Computed properties of Sr2CoAuP (P4/mmm)

This crystal was modelled from Sr2CoAuN (P4/mmm) by replacing N by P.

Structure relaxed by r2SCAN in our DFT code. Relaxed separately: the hybrid HSE06 (our DFT code), PBEsol (our DFT code) and the machine-learned potential PET-OMat-S.

Computing times, on virtual CPUs of a shared Intel Xeon server
Method | k-points | One run
r2SCAN (our DFT code) | 7×7×11 | 54 s on 1 CPU
r2SCAN (VASP) | 7×7×11 | not given
PBEsol (our DFT code) | 7×7×11 | 52 s on 1 CPU
r2SCAN (our DFT code, second run) | 7×7×11 | 46 s on 1 CPU
r2SCAN-L (VASP) | 7×7×11 | not given
HSE06 (our DFT code) | 6×6×9 | 77 s on 4 CPUs
HSE06 (VASP) | 6×6×10 | not given
PET-OMat-S | n/a | under 1 s on 1 CPU
PBEsol+DMFT (w2dynamics) | 8×6×6 | not given
One run is the wall time to compute the 5-atom cell from scratch, at fixed geometry with those k-points, plus any analysis of its bands, orbitals and charges, which differs between methods. HSE06 (VASP) takes its exact exchange from every second k-point along each axis. DMFT's k-points and times are for primitive cells, which can have fewer atoms, and one run covers its bands and all the iterations of its loop.

A machine-learned potential finds that this structure, once disturbed, distorts and gains at least 105 meV per atom. The properties listed below are for a state with no moment on Co. The formation energy's elemental references include orthorhombic P. HSE06 tends to make a metal's bands too wide and its moments too large, so a GGA is often nearer to measurement. The density of states is a broadened average over interpolated bands, and can be 20% or more from the value at the Fermi level itself.

Property | r2SCAN | HSE06 | PBEsol | PET-OMat-S
Formation energy (eV/atom) | −0.487 | −0.356 | −0.417 | −0.484
Volume per atom (Å³) | 27.23 | 27.29 | 26.43 | 27.87
Bulk modulus (GPa) | n/a | n/a | n/a | 43
Density of states at E_F (states/eV per atom) | 0.47 | 0.38 | 0.53 | n/a
Highest phonon at Γ (cm⁻¹) | 622 | 606 | 632 | 583

It has no band gap in r2SCAN. It has none in HSE06 either. Dynamical mean-field theory (PBEsol+DMFT in w2dynamics; U = 8.1 eV and J = 0.88 eV on Co d; a static U of 2 eV on P p) describes the paramagnet at 600 K. Such results depend on U and J, and some true Mott insulators stay metals. The paramagnet is a bad metal, in which d electrons of Co scatter too strongly to form quasiparticles, so it has no mass enhancement. It has unscreened d moments of up to 1.3 μB.

At 0 K, r2SCAN finds it unstable, with imaginary vibration at the zone centre (down to 46i cm⁻¹).

The crystal is tetragonal (P4/mmm). Its primitive cell in POSCAR format:
Sr2CoAuP
1.0
5.7994 0 0
0 5.7994 0
0 0 4.0488
P Co Sr Au
1 1 2 1
Direct
0 0 0.5
0 0 0
0 0.5 0.5
0.5 0 0.5
0.5 0.5 0